Relaxed structures: ZrSiC2

Hydrostatic pressure was applied to ZrSiC2. The atoms and the lattice relaxed at each pressure.

ZrSiC2 (P3m1), relaxed in r2SCAN (VASP):
{"group": "P3m1", "cell": {"a": 3.378, "c": 5.409}, "sites": [["C", "1b", "1/3", "2/3", 0.8466], ["C", "1c", "2/3", "1/3", 0.41], ["Si", "1b", "1/3", "2/3", 0.5043], ["Zr", "1c", "2/3", "1/3", 0.989]]}

ZrSiC2 (P3m1), relaxed in SOGGA11 (VASP):
{"group": "P3m1", "cell": {"a": 3.38, "c": 5.354}, "sites": [["C", "1b", "1/3", "2/3", 0.8475], ["C", "1c", "2/3", "1/3", 0.413], ["Si", "1b", "1/3", "2/3", 0.5026], ["Zr", "1c", "2/3", "1/3", 0.987]]}

ZrSiC2 (P3m1), relaxed in LDA (GPAW):
{"group": "P3m1", "cell": {"a": 3.343, "c": 5.304}, "sites": [["C", "1b", "1/3", "2/3", 0.8493], ["C", "1c", "2/3", "1/3", 0.4114], ["Si", "1b", "1/3", "2/3", 0.5013], ["Zr", "1c", "2/3", "1/3", 0.988]]}

ZrSiC2 (P3m1), relaxed in revTPSS (VASP):
{"group": "P3m1", "cell": {"a": 3.379, "c": 5.379}, "sites": [["C", "1b", "1/3", "2/3", 0.847], ["C", "1c", "2/3", "1/3", 0.4124], ["Si", "1b", "1/3", "2/3", 0.5025], ["Zr", "1c", "2/3", "1/3", 0.9881]]}

ZrSiC2 (P3m1), at 2.5 GPa, relaxed in r2SCAN (VASP):
{"group": "P3m1", "cell": {"a": 3.361, "c": 5.384}, "sites": [["C", "1b", "1/3", "2/3", 0.8463], ["C", "1c", "2/3", "1/3", 0.4105], ["Si", "1b", "1/3", "2/3", 0.5037], ["Zr", "1c", "2/3", "1/3", 0.9895]]}

ZrSiC2 (P3m1), at 2.5 GPa, relaxed in PBEsol (VASP):
{"group": "P3m1", "cell": {"a": 3.349, "c": 5.348}, "sites": [["C", "1b", "1/3", "2/3", 0.847], ["C", "1c", "2/3", "1/3", 0.4116], ["Si", "1b", "1/3", "2/3", 0.5013], ["Zr", "1c", "2/3", "1/3", 0.99]]}

ZrSiC2 (P3m1), at 2.5 GPa, relaxed in SOGGA11 (VASP):
{"group": "P3m1", "cell": {"a": 3.365, "c": 5.326}, "sites": [["C", "1b", "1/3", "2/3", 0.8473], ["C", "1c", "2/3", "1/3", 0.4135], ["Si", "1b", "1/3", "2/3", 0.5018], ["Zr", "1c", "2/3", "1/3", 0.9874]]}

ZrSiC2 (P3m1), at 2.5 GPa, relaxed in LDA (GPAW):
{"group": "P3m1", "cell": {"a": 3.329, "c": 5.275}, "sites": [["C", "1b", "1/3", "2/3", 0.8492], ["C", "1c", "2/3", "1/3", 0.412], ["Si", "1b", "1/3", "2/3", 0.5005], ["Zr", "1c", "2/3", "1/3", 0.9883]]}

ZrSiC2 (P3m1), at 2.5 GPa, relaxed in revTPSS (VASP):
{"group": "P3m1", "cell": {"a": 3.362, "c": 5.35}, "sites": [["C", "1b", "1/3", "2/3", 0.8467], ["C", "1c", "2/3", "1/3", 0.4129], ["Si", "1b", "1/3", "2/3", 0.5017], ["Zr", "1c", "2/3", "1/3", 0.9887]]}

ZrSiC2 (P3m1), at 5 GPa, relaxed in r2SCAN (VASP):
{"group": "P3m1", "cell": {"a": 3.345, "c": 5.36}, "sites": [["C", "1b", "1/3", "2/3", 0.846], ["C", "1c", "2/3", "1/3", 0.4109], ["Si", "1b", "1/3", "2/3", 0.5031], ["Zr", "1c", "2/3", "1/3", 0.9901]]}

ZrSiC2 (P3m1), at 5 GPa, relaxed in PBEsol (VASP):
{"group": "P3m1", "cell": {"a": 3.334, "c": 5.322}, "sites": [["C", "1b", "1/3", "2/3", 0.8468], ["C", "1c", "2/3", "1/3", 0.4121], ["Si", "1b", "1/3", "2/3", 0.5007], ["Zr", "1c", "2/3", "1/3", 0.9905]]}

ZrSiC2 (P3m1), at 5 GPa, relaxed in SOGGA11 (VASP):
{"group": "P3m1", "cell": {"a": 3.35, "c": 5.298}, "sites": [["C", "1b", "1/3", "2/3", 0.8472], ["C", "1c", "2/3", "1/3", 0.414], ["Si", "1b", "1/3", "2/3", 0.5012], ["Zr", "1c", "2/3", "1/3", 0.9876]]}

ZrSiC2 (P3m1), at 5 GPa, relaxed in LDA (GPAW):
{"group": "P3m1", "cell": {"a": 3.316, "c": 5.245}, "sites": [["C", "1b", "1/3", "2/3", 0.8492], ["C", "1c", "2/3", "1/3", 0.4125], ["Si", "1b", "1/3", "2/3", 0.4998], ["Zr", "1c", "2/3", "1/3", 0.9884]]}

ZrSiC2 (P3m1), at 5 GPa, relaxed in revTPSS (VASP):
{"group": "P3m1", "cell": {"a": 3.347, "c": 5.323}, "sites": [["C", "1b", "1/3", "2/3", 0.8465], ["C", "1c", "2/3", "1/3", 0.4135], ["Si", "1b", "1/3", "2/3", 0.5009], ["Zr", "1c", "2/3", "1/3", 0.9891]]}

ZrSiC2 (P3m1), at 7.5 GPa, relaxed in r2SCAN (VASP):
{"group": "P3m1", "cell": {"a": 3.33, "c": 5.338}, "sites": [["C", "1b", "1/3", "2/3", 0.8456], ["C", "1c", "2/3", "1/3", 0.4113], ["Si", "1b", "1/3", "2/3", 0.5025], ["Zr", "1c", "2/3", "1/3", 0.9906]]}

ZrSiC2 (P3m1), at 7.5 GPa, relaxed in PBEsol (VASP):
{"group": "P3m1", "cell": {"a": 3.319, "c": 5.298}, "sites": [["C", "1b", "1/3", "2/3", 0.8465], ["C", "1c", "2/3", "1/3", 0.4126], ["Si", "1b", "1/3", "2/3", 0.5], ["Zr", "1c", "2/3", "1/3", 0.9909]]}

ZrSiC2 (P3m1), at 7.5 GPa, relaxed in SOGGA11 (VASP):
{"group": "P3m1", "cell": {"a": 3.337, "c": 5.272}, "sites": [["C", "1b", "1/3", "2/3", 0.8471], ["C", "1c", "2/3", "1/3", 0.4145], ["Si", "1b", "1/3", "2/3", 0.5005], ["Zr", "1c", "2/3", "1/3", 0.9879]]}

ZrSiC2 (P3m1), at 7.5 GPa, relaxed in LDA (GPAW):
{"group": "P3m1", "cell": {"a": 3.304, "c": 5.216}, "sites": [["C", "1b", "1/3", "2/3", 0.8493], ["C", "1c", "2/3", "1/3", 0.4131], ["Si", "1b", "1/3", "2/3", 0.4991], ["Zr", "1c", "2/3", "1/3", 0.9885]]}

ZrSiC2 (P3m1), at 7.5 GPa, relaxed in revTPSS (VASP):
{"group": "P3m1", "cell": {"a": 3.332, "c": 5.298}, "sites": [["C", "1b", "1/3", "2/3", 0.8462], ["C", "1c", "2/3", "1/3", 0.414], ["Si", "1b", "1/3", "2/3", 0.5002], ["Zr", "1c", "2/3", "1/3", 0.9896]]}

ZrSiC2 (P3m1), at 10 GPa, relaxed in r2SCAN (VASP):
{"group": "P3m1", "cell": {"a": 3.316, "c": 5.316}, "sites": [["C", "1b", "1/3", "2/3", 0.8453], ["C", "1c", "2/3", "1/3", 0.4117], ["Si", "1b", "1/3", "2/3", 0.5019], ["Zr", "1c", "2/3", "1/3", 0.991]]}

ZrSiC2 (P3m1), at 10 GPa, relaxed in PBEsol (VASP):
{"group": "P3m1", "cell": {"a": 3.306, "c": 5.272}, "sites": [["C", "1b", "1/3", "2/3", 0.8464], ["C", "1c", "2/3", "1/3", 0.4131], ["Si", "1b", "1/3", "2/3", 0.4993], ["Zr", "1c", "2/3", "1/3", 0.9912]]}

ZrSiC2 (P3m1), at 10 GPa, relaxed in SOGGA11 (VASP):
{"group": "P3m1", "cell": {"a": 3.324, "c": 5.246}, "sites": [["C", "1b", "1/3", "2/3", 0.847], ["C", "1c", "2/3", "1/3", 0.4149], ["Si", "1b", "1/3", "2/3", 0.4999], ["Zr", "1c", "2/3", "1/3", 0.9882]]}

ZrSiC2 (P3m1), at 10 GPa, relaxed in LDA (GPAW):
{"group": "P3m1", "cell": {"a": 3.293, "c": 5.187}, "sites": [["C", "1b", "1/3", "2/3", 0.8494], ["C", "1c", "2/3", "1/3", 0.4138], ["Si", "1b", "1/3", "2/3", 0.4984], ["Zr", "1c", "2/3", "1/3", 0.9885]]}

ZrSiC2 (P3m1), at 10 GPa, relaxed in revTPSS (VASP):
{"group": "P3m1", "cell": {"a": 3.319, "c": 5.271}, "sites": [["C", "1b", "1/3", "2/3", 0.8461], ["C", "1c", "2/3", "1/3", 0.4145], ["Si", "1b", "1/3", "2/3", 0.4995], ["Zr", "1c", "2/3", "1/3", 0.9898]]}
